Relaxed structures: RbVCl3

The amount of S in RbVCl3 was varied, by putting it in place of one Cl atom in cells of 30, 20 and 10 atoms. In each cell the atoms and the lattice relaxed.

S substituting for Cl in RbVCl3 (P63/mmc), 5.56% S, spin-polarized, relaxed in PBE (VASP):
30
Lattice="-3.5844 6.2083 -6.1496 7.1896 0.0677 -6.0942 -3.6534 -6.1925 -6.0942" pbc="T T T"
V -0.067 0.076 -15.259
Cl -1.746 -0.886 -13.708
Cl 1.606 -0.922 -13.729
Cl -0.043 2.007 -13.71
V -0.044 0.072 -12.164
Rb 3.662 -1.943 -10.951
Cl 1.843 -5.172 -10.669
Cl -0.025 -1.891 -10.687
Cl -5.568 0.971 -10.716
Cl -1.712 1.044 -10.652
Cl 1.67 1.034 -10.682
Rb 0.004 4.188 -10.716
Cl 3.592 4.319 -10.707
Rb -3.546 -1.98 -10.425
V -0.09 0.007 -9.089
Rb -0.101 -3.991 -7.68
Cl 1.706 -0.908 -7.652
Cl 5.51 -0.932 -7.668
Cl -1.908 5.237 -7.721
Cl -3.689 -4.271 -7.647
S -1.702 -0.936 -7.641
Rb -3.547 1.978 -7.602
Cl 0.026 2.001 -7.63
Rb 3.551 2.097 -7.641
V -0.079 -0.012 -6.192
V -3.593 6.182 -6.173
Cl 0.007 -1.935 -4.63
Cl -1.69 0.994 -4.594
Cl 1.69 0.999 -4.6
V 0 -0.005 -3.118

S substituting for Cl in RbVCl3 (P63/mmc), 8.33% S, spin-polarized, relaxed in PBE (VASP):
{"group": "Amm2", "cell": {"a": 12.138, "b": 7.115, "c": 12.595}, "sites": [["Cl", "2b", 0.5, 0, 0.8484], ["Cl", "4c", 0.2463, 0, 0.1553], ["Cl", "4d", 0, 0.2363, 0.0756], ["Cl", "4e", 0.5, 0.2347, 0.0796], ["Cl", "8f", 0.2499, 0.2371, 0.9228], ["Rb", "2a", 0, 0, 0.3295], ["Rb", "2b", 0.5, 0, 0.3329], ["Rb", "4c", 0.2291, 0, 0.6752], ["S", "2a", 0, 0, 0.8418], ["V", "4c", 0.1182, 0, 0.9901], ["V", "4c", 0.3719, 0, 0.0024]]}

S substituting for Cl in RbVCl3 (P63/mmc), 16.7% S, spin-polarized, relaxed in PBE (VASP):
10
Lattice="0 0 6.0016 3.5395 -6.1306 0 7.2454 0.0961 0" pbc="T T T"
Cl 5.203 -5.17 1.5
Cl 9.103 -5.058 1.5
Rb 3.743 -1.926 1.5
Cl 7.25 -1.849 1.5
V 7.169 0.052 3.053
Cl 3.562 -4.189 4.501
Rb 7.161 -4.04 4.501
Cl 1.693 -0.952 4.501
S 5.577 -0.867 4.501
V 7.169 0.052 5.95
